Relaxed structures: AsSeCl

In AsSeCl, every As atom was replaced by P, Sb or Bi. Each began in the structure of AsSeCl, and the atoms and the lattice relaxed within its symmetry.

AsSeCl (P21/m), relaxed in rVV10 (our DFT code):
{"group": "P2_1/m", "cell": {"a": 6.032, "b": 3.793, "c": 6.604, "beta": 91.32}, "sites": [["As", "2e", 0.4967, 0.75, 0.7677], ["Cl", "2e", 0.2295, 0.75, 0.4047], ["Se", "2e", 0.2446, 0.25, 0.9143]]}

AsSeCl (P21/m), relaxed in optB88-vdW (VASP):
{"group": "P2_1/m", "cell": {"a": 6.082, "b": 3.76, "c": 6.54, "beta": 91.09}, "sites": [["As", "2e", 0.4979, 0.75, 0.7668], ["Cl", "2e", 0.2313, 0.75, 0.4044], ["Se", "2e", 0.2478, 0.25, 0.9149]]}

AsSeCl (P21/m), relaxed in LDA (SIESTA):
{"group": "P2_1/m", "cell": {"a": 5.823, "b": 3.714, "c": 6.41, "beta": 90.55}, "sites": [["As", "2e", 0.4963, 0.75, 0.7628], ["Cl", "2e", 0.2258, 0.75, 0.4105], ["Se", "2e", 0.2352, 0.25, 0.9146]]}

PSeCl (P21/m), unstable to distortion according to a learned potential, relaxed in rVV10 (our DFT code):
{"group": "P2_1/m", "cell": {"a": 6.087, "b": 3.663, "c": 6.313, "beta": 91.02}, "sites": [["Cl", "2e", 0.2188, 0.75, 0.3883], ["P", "2e", 0.4904, 0.25, 0.2302], ["Se", "2e", 0.2646, 0.25, 0.9135]]}

PSeCl (P21/m), unstable to distortion according to a learned potential, relaxed in optB88-vdW (VASP):
{"group": "P2_1/m", "cell": {"a": 6.158, "b": 3.635, "c": 6.23, "beta": 90.52}, "sites": [["Cl", "2e", 0.218, 0.75, 0.387], ["P", "2e", 0.4873, 0.25, 0.2325], ["Se", "2e", 0.2691, 0.25, 0.9135]]}

PSeCl (P21/m), unstable to distortion according to a learned potential, relaxed in LDA (SIESTA):
{"group": "P2_1/m", "cell": {"a": 5.869, "b": 3.581, "c": 6.107, "beta": 90.12}, "sites": [["Cl", "2e", 0.2238, 0.75, 0.402], ["P", "2e", 0.4944, 0.25, 0.2366], ["Se", "2e", 0.2537, 0.25, 0.9144]]}

SbSeCl (P21/m), relaxed in LDA (SIESTA):
{"group": "P2_1/m", "cell": {"a": 5.829, "b": 3.985, "c": 6.84, "beta": 90.2}, "sites": [["Cl", "2e", 0.2117, 0.25, 0.5904], ["Sb", "2e", 0.4963, 0.25, 0.24], ["Se", "2e", 0.2196, 0.75, 0.0811]]}

BiSeCl (P21/m), relaxed in LDA (SIESTA):
{"group": "P2_1/m", "cell": {"a": 5.718, "b": 4.093, "c": 7.137, "beta": 90.13}, "sites": [["Bi", "2e", 0.4975, 0.75, 0.763], ["Cl", "2e", 0.2198, 0.75, 0.4224], ["Se", "2e", 0.2087, 0.25, 0.9125]]}

SbSeCl (P21/m), held on the lattice of AsSeCl, relaxed in rVV10 (our DFT code):
{"group": "P2_1/m", "cell": {"a": 6.028, "b": 3.794, "c": 6.601, "beta": 91.3}, "sites": [["Cl", "2e", 0.1899, 0.75, 0.3996], ["Sb", "2e", 0.4954, 0.75, 0.7531], ["Se", "2e", 0.2222, 0.25, 0.9176]]}

SbSeCl (P21/m), held on the lattice of AsSeCl, relaxed in HSE06+D3(BJ) (our DFT code):
{"group": "P2_1/m", "cell": {"a": 6.015, "b": 3.687, "c": 6.385, "beta": 90.44}, "sites": [["Cl", "2e", 0.1727, 0.75, 0.3745], ["Sb", "2e", 0.4882, 0.25, 0.2566], ["Se", "2e", 0.2425, 0.25, 0.9202]]}

SbSeCl (P21/m), held on the lattice of AsSeCl, relaxed in LDA (SIESTA):
{"group": "P2_1/m", "cell": {"a": 5.81, "b": 3.719, "c": 6.41, "beta": 90.59}, "sites": [["Cl", "2e", 0.1784, 0.75, 0.4004], ["Sb", "2e", 0.4986, 0.75, 0.7465], ["Se", "2e", 0.2154, 0.25, 0.919]]}
